Relaxed structures: Sc4AlInN6

Films of Sc4AlInN6 with (010) faces were cut to different thicknesses. Each has the bulk's composition, and bare surfaces. Indices refer to the conventional cell of the ordered crystal (C2/m). The in-plane lattice was held at the bulk's, and all atoms relaxed.

The (010) surface of Sc4AlInN6 (C2/m), 4.7 Å film, relaxed in PBEsol (VASP):
12
Lattice="5.4592 0.0001 0 -1.8303 5.1519 0 0 0 16.1221" pbc="T T F"
Sc 0 0 6.602
N 3.704 1.383 6.574
Sc 1.814 2.576 6.602
N -0.075 3.769 6.574
In 2.73 0 8.061
N 0.81 1.357 8.061
Al -0.915 2.576 8.061
N 2.819 3.795 8.061
Sc 0 0 9.52
N 3.704 1.383 9.548
Sc 1.814 2.576 9.52
N -0.075 3.769 9.548

The (010) surface of Sc4AlInN6 (C2/m), 9.4 Å film, relaxed in PBEsol (VASP):
24
Lattice="5.4592 0.0001 0 -1.8303 5.1519 0 0 0 20.8062" pbc="T T F"
N 3.688 1.359 6.55
N -0.059 3.793 6.55
Sc 0 0 6.633
Sc 1.814 2.576 6.627
Al -0.915 2.576 7.804
In 2.73 0 7.957
N 0.781 1.38 7.98
N 2.848 3.772 7.98
Sc 0 0 9.698
N 3.643 1.308 9.686
Sc 1.814 2.576 9.681
N -0.014 3.844 9.686
Sc 2.73 0 11.125
N 0.902 1.268 11.12
Sc -0.915 2.576 11.108
N 2.727 3.884 11.12
N 3.763 1.196 12.827
In 1.814 2.576 12.849
N -0.134 3.956 12.827
Al 0 0 13.002
Sc 2.73 0 14.179
Sc -0.915 2.576 14.173
N 0.856 1.217 14.256
N 2.773 3.935 14.256

The (010) surface of Sc4AlInN6 (C2/m), 14.1 Å film, relaxed in PBEsol (VASP):
36
Lattice="5.4592 0.0001 0 -1.8303 5.1519 0 0 0 25.4903" pbc="T T F"
Sc 0 0 6.629
N 3.693 1.367 6.556
Sc 1.814 2.576 6.628
N -0.064 3.785 6.556
Al -0.915 2.576 7.853
In 2.73 0 7.961
N 0.786 1.375 7.995
N 2.843 3.777 7.995
Sc 0 0 9.666
N 3.64 1.325 9.657
Sc 1.814 2.576 9.666
N -0.011 3.827 9.657
Sc 2.73 0 11.177
N 0.881 1.241 11.169
Sc -0.915 2.576 11.164
N 2.748 3.911 11.169
Al 0 0 12.745
N 3.78 1.182 12.745
In 1.814 2.576 12.745
N -0.151 3.97 12.745
Sc 2.73 0 14.314
N 0.881 1.241 14.321
Sc -0.915 2.576 14.326
N 2.748 3.911 14.321
Sc 0 0 15.824
N 3.64 1.325 15.833
Sc 1.814 2.576 15.824
N -0.011 3.827 15.833
In 2.73 0 17.53
N 0.786 1.375 17.495
N 2.843 3.777 17.495
Al -0.915 2.576 17.638
Sc 0 0 18.861
N 3.693 1.367 18.934
Sc 1.814 2.576 18.863
N -0.064 3.785 18.934
